Trigonal Na2InYI6 from first principles

This crystal was built from Na2InBiI6 (R3) by replacing Bi by Y.

How was it computed?
HSE06: hybrid DFT (our DFT code), gave the structure
r2SCAN: meta-GGA DFT (our DFT code), relaxed for itself
PET-OMAD-S: machine-learned potential, relaxed for itself

Computing times, on virtual CPUs of a shared AMD EPYC server
Method | k-points | One run
HSE06 (our DFT code) | 3×3×3 | 1.7 min on 2 CPUs
r2SCAN (our DFT code) | 4×4×4 | 93 s on 1 CPU
r2SCAN+D3(BJ) (our DFT code) | 4×4×4 | 1.7 min on 2 CPUs
TASK (VASP) | 4×4×4 | not given
DD-PBE0 (VASP) | 2×2×2 | not given
PET-OMAD-S | n/a | under 1 s on 1 CPU
One run is the wall time to compute the 10-atom cell from scratch, at fixed geometry with those k-points, plus any analysis of its bands, orbitals and charges, which differs between methods. One run of DD-PBE0 (VASP) leaves out the run for its permittivity. Semilocal runs correct the energies, forces and stresses of HSE06 (our DFT code) for a coarse k-mesh, and a single run's time leaves them out.

Spin-orbit coupling is left out of the properties listed below, though the crystal holds I. The formation energy's elemental references include the I2 molecule.

Where are the atoms?
The crystal is trigonal (R3). Its primitive cell in extended XYZ format, in Å:
10
Lattice="4.049 2.3377 7.4311 -4.049 2.3377 7.4311 0 -4.6753 7.4311" pbc="T T T"
Na 0 0 22.282
Na 0 0 11.422
In 0 0 18.09
I 2.828 0.092 13.015
I -1.334 -2.495 13.015
I -1.494 2.403 13.015
I -2.383 0.192 9.109
I 1.358 1.968 9.109
I 1.025 -2.16 9.109
Y 0 0 7.217

Na has 6 I at 3.20 to 3.33 Å; Y has 6 I at 3.03 to 3.05 Å; In has 6 I at 3.40 to 3.60 Å.

What does the calculation predict?
Property | HSE06 | r2SCAN | PET-OMAD-S
Band gap (eV) | 3.41 | 2.82 | n/a
Formation energy (eV/atom) | −1.386 | −1.480 | −1.275
Volume per atom (Å³) | 42.20 | 41.41 | 39.76
Bulk modulus (GPa) | n/a | n/a | 13
Harmonic-mean electron mass (m_e) | n/a | 1.036 | n/a
Shear modulus (GPa) | n/a | n/a | 5

In HSE06 the gap is indirect.

What is known of its stability?
At 0 K, HSE06 finds no imaginary vibration at the zone centre.